Computed properties of Ta4CN (P31m)

The starting structure is that of Ta2N (P-31m), with half of the N replaced by C in one ordered arrangement.

We optimised the atoms and lattice with plane-wave PBEsol in Quantum ESPRESSO, keeping the symmetry. For comparison we relaxed it with the machine-learned potential SevenNet-0.

Computing times, on virtual CPUs of a shared server
Method | k-points | One run
PBEsol (Quantum ESPRESSO) | 6×6×3 | 4.9 min on 8 CPUs
SevenNet-0 | n/a | under 1 s on 1 CPU
One run is the wall time to compute the 18-atom cell from scratch, at fixed geometry with those k-points, plus any analysis of its bands, orbitals and charges, which differs between methods.

The density of states is a broadened average over interpolated bands, and can be 20% or more from the value at the Fermi level itself. The formation energy's elemental references include diamond-cubic C. The k-mesh alone can make changes of about 3% in the density of states, so its trend here is hardly resolved.

data_Ta4CN
_symmetry_space_group_name_H-M 'P31m'
_symmetry_Int_Tables_number 157
_cell_length_a 5.312
_cell_length_b 5.312
_cell_length_c 9.805
_cell_angle_alpha 90
_cell_angle_beta 90
_cell_angle_gamma 120
loop_
_atom_site_label
_atom_site_fract_x
_atom_site_fract_y
_atom_site_fract_z
C1 0.3333 0.6667 0.2488
C2 0 0 0.5011
N1 0 0 0.9985
N2 0.3333 0.6667 0.7514
Ta1 0 0.3372 0.3766
Ta2 0 0.6627 0.1223
Ta3 0 0.3343 0.8764
Ta4 0 0.6656 0.6247

Property | Method and value
Formation energy (eV/atom) | PBEsol gives −0.861, SevenNet-0 gives −0.752
Volume per atom (Å³) | PBEsol gives 13.31, SevenNet-0 gives 13.84
Bulk modulus (GPa) | SevenNet-0 gives 278
Density of states within 0.4 eV of E_F (states/eV per atom) | PBEsol gives 0.33

It has no band gap in PBEsol, and the states at the Fermi level are mainly Ta d.

At 0 K, SevenNet-0 finds no imaginary vibration in a supercell of 72 atoms.